Computed properties of SrMgO2 (P4/nmm)

This crystal was built from BaMgO2 (P4/nmm) by replacing Ba by Sr.

How was it computed?
Our DFT code relaxed the cell in r2SCAN, with our DFT code's soft PAW datasets, plane waves to 500 eV, Gaussian smearing of 0.02 eV. That geometry also served for the hybrid HSE06 (Quantum ESPRESSO). A copy was also relaxed with PBEsol (our DFT code).

Computing times, on virtual CPUs of a shared AMD EPYC server
Method | k-points | One run
r2SCAN (our DFT code) | 6×6×3 | 16 s on 1 CPU
PBEsol (our DFT code) | 6×6×3 | 9.6 s on 1 CPU
r2SCAN (our DFT code, second run) | 6×6×3 | 8.9 s on 1 CPU
HSE06 (Quantum ESPRESSO) | 4×4×2 | not given
DD-r2SCANH (VASP) | 4×4×2 | not given
One run is the wall time to compute the 8-atom cell from scratch, at fixed geometry with those k-points, plus any analysis of its bands, orbitals and charges, which differs between methods. One run of DD-r2SCANH (VASP) leaves out the run for its permittivity.

A machine-learned potential finds that this structure, once disturbed, distorts and gains at least 41 meV per atom.

Where are the atoms?
Tetragonal, P4/nmm (No. 129, origin choice 1), with a = 3.817 Å, c = 7.504 Å
O 2a (0, 0, 0), 2c (0, 1/2, 0.349)
Mg 2c (0, 1/2, 0.083)
Sr 2c (1/2, 0, 0.329)

Sr has 5 O at 2.42 to 2.70 Å; Mg has 5 O at 2.00 to 2.01 Å.

What is known of its stability?
At 0 K, r2SCAN finds no imaginary vibration at the zone centre, though PBEsol finds it unstable against strain.

What does the calculation predict?
Band gap (eV): r2SCAN gives 3.78, HSE06 gives 4.75, PBEsol gives 3.15
Formation energy (eV/atom): r2SCAN gives −2.871, PBEsol gives −2.680
Volume per atom (Å³): r2SCAN gives 13.66, PBEsol gives 13.58
Mean static permittivity: r2SCAN gives 18.7, PBEsol gives 23.0
Harmonic-mean electron mass (m_e): r2SCAN gives 0.562, PBEsol gives 0.553
Long-wavelength refractive index: r2SCAN gives 1.83, PBEsol gives 1.92

In r2SCAN the gap is indirect; the valence edge is mainly O p; the conduction edge is mainly Sr d. The hybrid DD-r2SCANH in the program VASP disagrees on the band gap, giving 6.31 eV. The cohesive energies that follow leave out zero-point motion and spin-orbit coupling. Auxiliary-field quantum Monte Carlo (AFQMC, in our DFT code with VASP) gives a cohesive energy of 5.07 ± 0.10 eV/atom at the r2SCAN geometry, while PBEsol gives 5.25, r2SCAN gives 5.16, Hartree-Fock gives 3.38 and the RPA on Hartree-Fock's orbitals gives 4.79.